Crystal record: Mg3RhPt2In3 (P-62m)

The starting structure is a calculated one from the Alexandria database (agm004504014).

PBEsol: plane-wave DFT (our DFT code), gave the structure
HSE06: hybrid DFT (our DFT code), at the PBEsol geometry
PET-OMat-S: machine-learned potential, relaxed for itself
HSE12: hybrid DFT (our DFT code), at the PBEsol geometry

Computing times, on virtual CPUs of a shared AMD EPYC server
Method | k-points | One run
PBEsol (our DFT code) | 5×5×10 | 38 s on 1 CPU
r2SCAN (VASP) | 5×5×10 | not given
HSE06 (our DFT code) | 5×5×10 | 1.8 min on 6 CPUs
HSE12 (our DFT code) | 5×5×10 | 72 s on 6 CPUs
PET-OMat-S | n/a | under 1 s on 1 CPU
PBEsol+DMFT (w2dynamics) | 10×6×6 | not given
One run is the wall time to compute the 9-atom cell from scratch, at fixed geometry with those k-points, plus any analysis of its bands, orbitals and charges, which differs between methods. DMFT's k-points and times are for primitive cells, which can have fewer atoms, and one run covers its bands and all the iterations of its loop.

PBEsol: This metal's shear constants change too much with the k-mesh or smearing to give. HSE06 tends to make a metal's bands too wide and its moments too large, so a GGA is often nearer to measurement. HSE12 tends to make a metal's bands too wide and its moments too large, so a GGA is often nearer to measurement. HSE12 is a refit of the screened hybrid HSE06, with more exact exchange. The density of states is a broadened average over interpolated bands, and can be 20% or more from the value at the Fermi level itself.

Formation energy (eV/atom): PBEsol gives −0.519, PET-OMat-S gives −0.523
Volume per atom (Å³): PBEsol gives 17.91, PET-OMat-S gives 18.63
Bulk modulus (GPa): PBEsol gives 94, PET-OMat-S gives 87
Density of states at E_F (states/eV per atom): PBEsol gives 0.49, HSE06 gives 0.40, HSE12 gives 0.38
Highest phonon at Γ (cm⁻¹): PBEsol gives 254, PET-OMat-S gives 245

It has no band gap in PBEsol. It has none in HSE06 or HSE12 either. Dynamical mean-field theory (PBEsol+DMFT in w2dynamics; U = 4.5 eV and J = 0.67 eV on Rh d) describes the paramagnet at 600 K. Such results depend on U and J. The paramagnet is a Fermi liquid. It has a mass enhancement of 1.0 and no large unscreened d moment.

At 0 K, PBEsol finds no imaginary vibration at the zone centre.

data_Mg3RhPt2In3
_symmetry_space_group_name_H-M 'P-62m'
_symmetry_Int_Tables_number 189
_cell_length_a 7.682
_cell_length_b 7.682
_cell_length_c 3.154
_cell_angle_alpha 90
_cell_angle_beta 90
_cell_angle_gamma 120
loop_
_atom_site_label
_atom_site_fract_x
_atom_site_fract_y
_atom_site_fract_z
Mg1 0 0.3842 0
Rh1 0 0 0
In1 0 0.716 0.5
Pt1 0.3333 0.6667 0.5